Relaxed structures: TiMn2

In TiMn2, every Ti atom was replaced by Zr or Ta. Each began in the structure of TiMn2, and the atoms and the lattice relaxed within its symmetry.

TiMn2 (P63/mmc), relaxed in revTPSS (VASP):
{"group": "P6_3/mmc", "cell": {"a": 4.675, "c": 7.715}, "sites": [["Mn", "2a", 0, 0, 0], ["Mn", "6h", 0.172, 0.344, 0.75], ["Ti", "4f", "1/3", "2/3", 0.0625]]}

TiMn2 (P63/mmc), relaxed in RPBE (SIESTA):
{"group": "P6_3/mmc", "cell": {"a": 4.774, "c": 7.869}, "sites": [["Mn", "2a", 0, 0, 0], ["Mn", "6h", 0.1722, 0.3443, 0.75], ["Ti", "4f", "1/3", "2/3", 0.063]]}

ZrMn2 (P63/mmc), spin-polarized, relaxed in RPBE (SIESTA) (doubtful):
{"group": "P6_3/mmc", "cell": {"a": 4.969, "c": 8.322}, "sites": [["Mn", "2a", 0, 0, 0], ["Mn", "6h", 0.1696, 0.3392, 0.75], ["Zr", "4f", "1/3", "2/3", 0.0648]]}

TaMn2 (P63/mmc), relaxed in PBE (GPAW):
{"group": "P6_3/mmc", "cell": {"a": 4.808, "c": 7.887}, "sites": [["Mn", "2a", 0, 0, 0], ["Mn", "6h", 0.1719, 0.3439, 0.75], ["Ta", "4f", "1/3", "2/3", 0.0628]]}

TaMn2 (P63/mmc), relaxed in revTPSS (VASP):
{"group": "P6_3/mmc", "cell": {"a": 4.748, "c": 7.789}, "sites": [["Mn", "2a", 0, 0, 0], ["Mn", "6h", 0.1717, 0.3434, 0.75], ["Ta", "4f", "1/3", "2/3", 0.0622]]}

TaMn2 (P63/mmc), relaxed in RPBE (SIESTA):
{"group": "P6_3/mmc", "cell": {"a": 4.84, "c": 7.93}, "sites": [["Mn", "2a", 0, 0, 0], ["Mn", "6h", 0.1721, 0.3443, 0.75], ["Ta", "4f", "1/3", "2/3", 0.0627]]}

ZrMn2 (P63/mmc), held on the lattice of TiMn2, relaxed in RPBE (SIESTA):
{"group": "P6_3/mmc", "cell": {"a": 4.774, "c": 7.87}, "sites": [["Mn", "2a", 0, 0, 0], ["Mn", "6h", 0.17, 0.34, 0.75], ["Zr", "4f", "1/3", "2/3", 0.0625]]}
